Crystal record: Hf2GeSiO8 (Pmmm)

Hf2GeSiO8 was modelled from Sn2GeSiO8 (Pmmm; itself made from SnO2 by substitution) by replacing Sn by Hf.

PBE: plane-wave DFT (VASP), gave the structure
HSE06@PBE: hybrid DFT (GPAW), at the PBE geometry
SevenNet-l3i5: machine-learned potential, relaxed for itself

Computing times, on virtual CPUs of a shared server
Method | k-points | One run
PBE (VASP) | 8×4×4 | not given
HSE06@PBE (GPAW) | 5×2×2 | 3.6 min on 2 CPUs
SevenNet-l3i5 | n/a | 1.1 s on 1 CPU
One run is the wall time to compute the 12-atom cell from scratch, at fixed geometry with those k-points, plus any analysis of its bands, orbitals and charges, which differs between methods.

Property | Method and value
Band gap (eV) | PBE gives 1.65, HSE06@PBE gives 3.43
Formation energy (eV/atom) | PBE gives −2.703, SevenNet-l3i5 gives −2.704
Volume per atom (Å³) | PBE gives 10.81, SevenNet-l3i5 gives 10.78
Bulk modulus (GPa) | SevenNet-l3i5 gives 229
Harmonic-mean electron mass (m_e) | PBE gives 0.390
Harmonic-mean hole mass (m_e) | PBE gives 1.83

In PBE the gap is direct; the valence edge is mainly O p; the conduction edge is mainly Hf d and Ge s.

At 0 K, SevenNet-l3i5 finds no imaginary vibration in a supercell of 24 atoms.

The crystal is orthorhombic, Pmmm (No. 47), with a = 3.024 Å, b = 6.464 Å, c = 6.635 Å. Its sites are O 2t (1/2, 1/2, 0.322), 2m (0, 0.290, 0), 2s (1/2, 0, 0.186), 2n (0, 0.219, 1/2); Si 1g (0, 1/2, 1/2); Ge 1a (0, 0, 0); Hf 1f (1/2, 1/2, 0), 1d (1/2, 0, 1/2). Hf has 6 O at 2.03 to 2.14 Å; Si has 6 O at 1.82 to 1.92 Å; Ge has 6 O at 1.88 to 1.95 Å.